Relaxed structures: TiFeO3

The crystal structure of TiFeO3 was changed from R-3 to Cmcm, Pnma or R3c. The composition was held, and the atoms and the lattice relaxed within each structure's symmetry.

TiFeO3 (Cmcm), spin-polarized, unstable to distortion according to a learned potential, relaxed in PBEsol (Quantum ESPRESSO):
{"group": "Cmcm", "cell": {"a": 2.852, "b": 9.318, "c": 7.151}, "sites": [["Fe", "4c", 0, 0.2411, 0.75], ["O", "4c", 0, 0.0964, 0.25], ["O", "8f", 0, 0.3666, 0.0715], ["Ti", "4a", 0, 0, 0]]}

TiFeO3 (Pnma), spin-polarized, unstable to distortion according to a learned potential, relaxed in PBEsol (Quantum ESPRESSO):
{"group": "Pnma", "cell": {"a": 5.199, "b": 7.406, "c": 5.096}, "sites": [["Fe", "4c", 0.048, 0.75, 0.0075], ["O", "4c", 0.0724, 0.25, 0.6199], ["O", "8d", 0.1753, 0.0636, 0.1682], ["Ti", "4b", 0, 0, 0.5]]}
